Relaxed structures: Mg3CuO4

In Mg3CuO4, every Cu atom was replaced by Ni or Zn. Each began in the structure of Mg3CuO4, and the atoms and the lattice relaxed within its symmetry.

Mg3CuO4 (Pm-3m), relaxed in LDA (SIESTA):
{"group": "Pm-3m", "cell": {"a": 4.166}, "sites": [["Cu", "1a", 0, 0, 0], ["Mg", "3c", 0, 0.5, 0.5], ["O", "1b", 0.5, 0.5, 0.5], ["O", "3d", 0, 0, 0.5]]}

Mg3NiO4 (Pm-3m), spin-polarized, not the ground state, relaxed in LDA (SIESTA):
{"group": "Pm-3m", "cell": {"a": 4.136}, "sites": [["Mg", "3c", 0, 0.5, 0.5], ["Ni", "1a", 0, 0, 0], ["O", "1b", 0.5, 0.5, 0.5], ["O", "3d", 0, 0, 0.5]]}
